Monoclinic Nb3Mo2CrC6 from first principles

Nb3Mo2CrC6 was modelled from Nb3Mo2CrN6 (C2/m; itself made from MoN by substitution) by replacing N by C.

How was it computed?
PBEsol: plane-wave DFT (our DFT code), gave the structure
HSE06: hybrid DFT (our DFT code), relaxed for itself
PET-OMat-S: machine-learned potential, relaxed for itself

Computing times, on virtual CPUs of a shared AMD EPYC server
Method | k-points | One run
PBEsol (our DFT code) | 11×11×5 | 73 s on 2 CPUs
r2SCAN (VASP) | 11×11×5 | not given
HSE06 (our DFT code) | 10×10×5 | 93 s on 16 CPUs
PET-OMat-S | n/a | under 1 s on 1 CPU
PBEsol+DMFT (w2dynamics) | 12×12×6 | not given
One run is the wall time to compute the 12-atom cell from scratch, at fixed geometry with those k-points, plus any analysis of its bands, orbitals and charges, which differs between methods. DMFT's k-points and times are for primitive cells, which can have fewer atoms, and one run covers its bands and all the iterations of its loop.

The formation energy's elemental references include diamond-cubic C. HSE06 tends to make a metal's bands too wide and its moments too large, so a GGA is often nearer to measurement. Bulk Nb3Mo2CrC6 was computed with parallel spins. At its relaxed geometry under PBEsol, the lower of two antiparallel starts ends within 15 meV per magnetic atom, so the true order is left open.

What does the calculation predict?
Method | Formation energy (eV/atom) | Spin moment per atom (μB) | Volume per atom (Å³) | Bulk modulus (GPa)
PBEsol | −0.052 | 0.07 | 10.60 | n/a
HSE06 | 0.001 | 0.11 | 10.80 | n/a
PET-OMat-S | −0.026 | n/a | 10.87 | 277

It has no band gap in PBEsol, and the states at the Fermi level are mainly Nb d and Mo d. It has none in HSE06 either. Dynamical mean-field theory (PBEsol+DMFT in w2dynamics; U = 5.7 eV and J = 0.7 eV on Cr d; U = 3.7 eV and J = 0.53 eV on Mo d; U = 3.1 eV and J = 0.48 eV on Nb d) describes the paramagnet at 600 K. Such results depend on U and J. The paramagnet is a Fermi liquid. It has a mass enhancement of 1.4 and unscreened d moments of up to 0.8 μB.

What is known of its stability?
At 0 K, PET-OMat-S finds no imaginary vibration in a supercell of 24 atoms.

Where are the atoms?
The crystal is monoclinic (C2/m). Its primitive cell in extended XYZ format, in Å:
12
Lattice="0 -2.9596 0 -6.1539 1.4798 -0.1023 3.0969 0 -6.9298" pbc="T T T"
C -1.386 -1.48 -6.815
C -3.748 0 -4.823
C -0.334 0 -4.48
C -2.723 -1.48 -2.552
C 0.691 -1.48 -2.209
C -1.671 0 -0.217
Cr 1.548 0 -3.465
Nb 0 -1.48 0
Nb -2.072 -1.48 -4.677
Nb -0.985 0 -2.355
Mo -3.597 0 -1.26
Mo 0.54 -1.48 -5.773